Relaxed structures: La3Ti2N3O4

In La3Ti2N3O4, every Ti atom was replaced by Si, Ge or Mo. Each began in the structure of La3Ti2N3O4, and the atoms and the lattice relaxed within its symmetry.

La3Ge2N3O4 (Immm), held on the lattice of La3Ti2N3O4, relaxed in PBE (VASP):
{"group": "Immm", "cell": {"a": 3.889, "b": 4.002, "c": 20.779}, "sites": [["Ge", "4i", 0, 0, 0.0913], ["La", "2c", 0, 0, 0.5], ["La", "4i", 0, 0, 0.3189], ["N", "2a", 0, 0, 0], ["N", "4j", 0, 0.5, 0.1001], ["O", "4i", 0, 0, 0.2025], ["O", "4j", 0, 0.5, 0.3982]]}
